Relaxed structures: TaVO5

Hydrostatic pressure was applied to TaVO5. The atoms and the lattice relaxed at each pressure.

TaVO5 (Pm), at 1.5 GPa, relaxed in PBE (Quantum ESPRESSO):
{"group": "Pm", "cell": {"a": 3.818, "b": 3.651, "c": 6.426, "beta": 99.29}, "sites": [["O", "1a", 0.2208, 0, 0.8827], ["O", "1a", 0.4383, 0, 0.4923], ["O", "1a", 0.7825, 0, 0.1379], ["O", "1b", 0.2904, 0.5, 0.2022], ["O", "1b", 0.7421, 0.5, 0.7396], ["Ta", "1a", 0.689, 0, 0.8145], ["V", "1a", 0.337, 0, 0.2308]]}

TaVO5 (Pm), at 3 GPa, relaxed in PBE (Quantum ESPRESSO):
{"group": "Pm", "cell": {"a": 3.796, "b": 3.633, "c": 6.353, "beta": 98.1}, "sites": [["O", "1a", 0.2273, 0, 0.8863], ["O", "1a", 0.4276, 0, 0.4958], ["O", "1a", 0.7788, 0, 0.1379], ["O", "1b", 0.2816, 0.5, 0.2047], ["O", "1b", 0.7597, 0.5, 0.7325], ["Ta", "1a", 0.6964, 0, 0.811], ["V", "1a", 0.3284, 0, 0.2317]]}

TaVO5 (Pm), at 4.5 GPa, relaxed in PBE (Quantum ESPRESSO):
{"group": "Pm", "cell": {"a": 3.775, "b": 3.615, "c": 6.29, "beta": 96.96}, "sites": [["O", "1a", 0.2328, 0, 0.8895], ["O", "1a", 0.4208, 0, 0.4991], ["O", "1a", 0.7749, 0, 0.1377], ["O", "1b", 0.272, 0.5, 0.2075], ["O", "1b", 0.7751, 0.5, 0.7258], ["Ta", "1a", 0.7034, 0, 0.8076], ["V", "1a", 0.3211, 0, 0.2328]]}

TaVO5 (Pm), at 6 GPa, relaxed in PBE (Quantum ESPRESSO):
{"group": "Pm", "cell": {"a": 3.756, "b": 3.598, "c": 6.234, "beta": 95.9}, "sites": [["O", "1a", 0.2375, 0, 0.8922], ["O", "1a", 0.416, 0, 0.5019], ["O", "1a", 0.7712, 0, 0.1374], ["O", "1b", 0.2626, 0.5, 0.2104], ["O", "1b", 0.7885, 0.5, 0.7194], ["Ta", "1a", 0.7099, 0, 0.8046], ["V", "1a", 0.3142, 0, 0.234]]}
